Orthorhombic Sc2Mn3RuSi4 from first principles

Sc2Mn3RuSi4 was built from DyMn2Si2 (I4/mmm) by replacing Dy by Sc, then replacing 25% of the Mn by Ru in an ordered pattern.

We optimised the atoms and lattice with plane-wave r2SCAN, keeping the symmetry. For comparison we relaxed it with PBEsol and the machine-learned potential MACE-MPA-0.

Computing times, on virtual CPUs of a shared AMD EPYC server
Method | k-points | One run
r2SCAN | 6×7×7 | 3.4 min on 1 CPU
PBEsol | 6×7×7 | 2.3 min on 1 CPU
MACE-MPA-0 | n/a | under 1 s on 1 CPU
PBEsol+DMFT (w2dynamics) | 6×8×8 | not given
One run is the wall time to compute the 10-atom cell from scratch, at fixed geometry with those k-points, plus any analysis of its bands, orbitals and charges, which differs between methods. DMFT's k-points and times are for primitive cells, which can have fewer atoms, and one run covers its bands and all the iterations of its loop.

r2SCAN tends to overstate a metal's moments. The formation energy's elemental references include antiferromagnetic fcc Mn. The density of states is a broadened average over interpolated bands, and can be 20% or more from the value at the Fermi level itself. Bulk Sc2Mn3RuSi4 was computed with parallel spins. At its relaxed geometry under PBEsol, one antiparallel start ends within 15 meV per magnetic atom, so the true order is left open. That test may not hold for r2SCAN, which finds much larger moments.

Orthorhombic, C222 (No. 21), with a = 5.376 Å, b = 10.435 Å, c = 5.369 Å
Si 8l (0.249, 0.1386, 0.250)
Ru 2b (0, 1/2, 0)
Mn 2d (0, 0, 1/2), 2a (0, 0, 0), 2c (0, 1/2, 1/2)
Sc 4k (1/4, 3/4, 0.249)

Property | r2SCAN | PBEsol | MACE-MPA-0
Formation energy (eV/atom) | −0.663 | −0.650 | −0.655
Spin moment per atom (μB) | 0.82 | 0.60 | n/a
Volume per atom (Å³) | 15.06 | 14.53 | 15.07
Bulk modulus (GPa) | n/a | 157 | 120
Density of states within 0.4 eV of E_F (states/eV per atom) | 0.47 | 0.63 | n/a
Shear modulus (GPa) | n/a | 61 | 64

It has no band gap in r2SCAN, and the states at the Fermi level are mainly Mn d and Sc d. Dynamical mean-field theory (PBEsol+DMFT in w2dynamics; U = 6 eV and J = 0.76 eV on Mn d; U = 4.7 eV and J = 0.62 eV on Ru d) describes the paramagnet at 600 K. Such results depend on U and J. The paramagnet is a bad metal, in which d electrons of Mn scatter too strongly to form quasiparticles, so it has no mass enhancement. It has unscreened d moments of up to 2.6 μB.

At 0 K, r2SCAN finds no imaginary vibration at the zone centre. Its r2SCAN energy of mixing from ScMn2Si2 and ScRu2Si2 in the I4/mmm structure is −7 meV/atom.